Relaxed structures: NiCuZnAl

In NiCuZnAl, a fraction x of the Ni atoms was replaced by Co. Every composition used one cell of 12 atoms with 3 of these sites, and the atoms and the lattice relaxed.

NiCuZnAl (Cmm2), relaxed in r2SCAN (our DFT code):
{"group": "Cmm2", "cell": {"a": 4.06, "b": 4.069, "c": 5.886}, "sites": [["Al", "2b", 0, 0.5, 0.2265], ["Cu", "2a", 0, 0, 0.4892], ["Ni", "2a", 0, 0, 0.9983], ["Zn", "2b", 0, 0.5, 0.7475]]}

NiCuZnAl (Cmm2), relaxed in PBEsol (our DFT code):
{"group": "Cmm2", "cell": {"a": 4.057, "b": 4.067, "c": 5.859}, "sites": [["Al", "2b", 0, 0.5, 0.2267], ["Cu", "2a", 0, 0, 0.4899], ["Ni", "2a", 0, 0, 0.9977], ["Zn", "2b", 0, 0.5, 0.7472]]}

NiCuZnAl (Cmm2), relaxed in SG4 (VASP):
{"group": "Cmm2", "cell": {"a": 4.062, "b": 4.072, "c": 5.874}, "sites": [["Al", "2b", 0, 0.5, 0.2266], ["Cu", "2a", 0, 0, 0.4895], ["Ni", "2a", 0, 0, 0.9979], ["Zn", "2b", 0, 0.5, 0.7475]]}

NiCuZnAl (Cmm2), relaxed in r2SCAN+rVV10 (our DFT code):
{"group": "Cmm2", "cell": {"a": 4.05, "b": 4.058, "c": 5.86}, "sites": [["Al", "2b", 0, 0.5, 0.2268], ["Cu", "2a", 0, 0, 0.4898], ["Ni", "2a", 0, 0, 0.9976], ["Zn", "2b", 0, 0.5, 0.7472]]}

NiCuZnAl (Cmm2), relaxed in HSE06 (our DFT code):
{"group": "Cmm2", "cell": {"a": 4.08, "b": 4.092, "c": 5.97}, "sites": [["Al", "2b", 0, 0.5, 0.222], ["Cu", "2a", 0, 0, 0.4857], ["Ni", "2a", 0, 0, 0.0035], ["Zn", "2b", 0, 0.5, 0.7503]]}

CoNi2Cu3Zn3Al3 (Cmm2), relaxed in PBEsol (our DFT code):
{"group": "Cmm2", "cell": {"a": 4.035, "b": 12.101, "c": 5.915}, "sites": [["Al", "2b", 0, 0.5, 0.2252], ["Al", "4e", 0, 0.1659, 0.2264], ["Co", "2a", 0, 0, 0.0016], ["Cu", "2a", 0, 0, 0.4877], ["Cu", "4e", 0, 0.3314, 0.4913], ["Ni", "4e", 0, 0.3326, 0.9958], ["Zn", "2b", 0, 0.5, 0.7472], ["Zn", "4e", 0, 0.1645, 0.7478]]}

CoNi2Cu3Zn3Al3 (Cmm2), relaxed in SG4 (VASP):
{"group": "Cmm2", "cell": {"a": 4.039, "b": 12.115, "c": 5.933}, "sites": [["Al", "2b", 0, 0.5, 0.775], ["Al", "4e", 0, 0.1659, 0.7737], ["Co", "2a", 0, 0, 0.9983], ["Cu", "2a", 0, 0, 0.5126], ["Cu", "4e", 0, 0.3315, 0.5091], ["Ni", "4e", 0, 0.3326, 0.0039], ["Zn", "2b", 0, 0.5, 0.2524], ["Zn", "4e", 0, 0.1646, 0.252]]}

CoNi2Cu3Zn3Al3 (Cmm2), relaxed in r2SCAN+rVV10 (our DFT code):
{"group": "Cmm2", "cell": {"a": 4.023, "b": 12.063, "c": 5.929}, "sites": [["Al", "2b", 0, 0.5, 0.2256], ["Al", "4e", 0, 0.1659, 0.2267], ["Co", "2a", 0, 0, 0.0009], ["Cu", "2a", 0, 0, 0.4879], ["Cu", "4e", 0, 0.3316, 0.4909], ["Ni", "4e", 0, 0.3329, 0.996], ["Zn", "2b", 0, 0.5, 0.7472], ["Zn", "4e", 0, 0.1648, 0.7478]]}

CoNi2Cu3Zn3Al3 (Cmm2), relaxed in HSE06 (our DFT code):
{"group": "Cmm2", "cell": {"a": 4.038, "b": 12.111, "c": 6.079}, "sites": [["Al", "2b", 0, 0.5, 0.7804], ["Al", "4e", 0, 0.1654, 0.7789], ["Co", "2a", 0, 0, 0.9922], ["Cu", "2a", 0, 0, 0.5168], ["Cu", "4e", 0, 0.3311, 0.513], ["Ni", "4e", 0, 0.333, 0.9986], ["Zn", "2b", 0, 0.5, 0.2488], ["Zn", "4e", 0, 0.164, 0.2481]]}

Co2NiCu3Zn3Al3 (Cmm2), spin-polarized, relaxed in PBEsol (our DFT code):
{"group": "Cmm2", "cell": {"a": 4.025, "b": 12.076, "c": 5.922}, "sites": [["Al", "2b", 0, 0.5, 0.2261], ["Al", "4e", 0, 0.1677, 0.2242], ["Co", "4e", 0, 0.3348, 0.9997], ["Cu", "2a", 0, 0, 0.4929], ["Cu", "4e", 0, 0.3351, 0.4893], ["Ni", "2a", 0, 0, 0.9945], ["Zn", "2b", 0, 0.5, 0.7483], ["Zn", "4e", 0, 0.1689, 0.7482]]}

Co2NiCu3Zn3Al3 (Cmm2), spin-polarized, relaxed in r2SCAN+rVV10 (our DFT code):
{"group": "Cmm2", "cell": {"a": 4.114, "b": 12.333, "c": 5.698}, "sites": [["Al", "2b", 0, 0.5, 0.2277], ["Al", "4e", 0, 0.1679, 0.225], ["Co", "4e", 0, 0.3354, 0.9972], ["Cu", "2a", 0, 0, 0.4929], ["Cu", "4e", 0, 0.3345, 0.49], ["Ni", "2a", 0, 0, 0.9978], ["Zn", "2b", 0, 0.5, 0.7469], ["Zn", "4e", 0, 0.1678, 0.7474]]}

CoCuZnAl (Cmm2), spin-polarized, relaxed in r2SCAN (our DFT code):
{"group": "Cmm2", "cell": {"a": 4.142, "b": 4.146, "c": 5.636}, "sites": [["Al", "2b", 0, 0.5, 0.2227], ["Co", "2a", 0, 0, 0.9987], ["Cu", "2a", 0, 0, 0.4911], ["Zn", "2b", 0, 0.5, 0.7489]]}

CoCuZnAl (Cmm2), spin-polarized, relaxed in PBEsol (our DFT code) (doubtful: it relaxed to a cell whose proportions differ from the given one's by over 8%):
{"group": "Cmm2", "cell": {"a": 4.011, "b": 4.015, "c": 5.919}, "sites": [["Al", "2b", 0, 0.5, 0.2229], ["Co", "2a", 0, 0, 0.9986], ["Cu", "2a", 0, 0, 0.4908], ["Zn", "2b", 0, 0.5, 0.7492]]}

CoCuZnAl (Cmm2), spin-polarized, relaxed in r2SCAN+rVV10 (our DFT code):
{"group": "Cmm2", "cell": {"a": 4.128, "b": 4.132, "c": 5.617}, "sites": [["Al", "2b", 0, 0.5, 0.2231], ["Co", "2a", 0, 0, 0.9982], ["Cu", "2a", 0, 0, 0.4916], ["Zn", "2b", 0, 0.5, 0.7486]]}

CoCuZnAl (Cmm2), spin-polarized, relaxed in HSE06 (our DFT code) (doubtful):
{"group": "Cmm2", "cell": {"a": 4.194, "b": 4.199, "c": 5.849}, "sites": [["Al", "2b", 0, 0.5, 0.2247], ["Co", "2a", 0, 0, 0.9983], ["Cu", "2a", 0, 0, 0.4879], ["Zn", "2b", 0, 0.5, 0.7505]]}
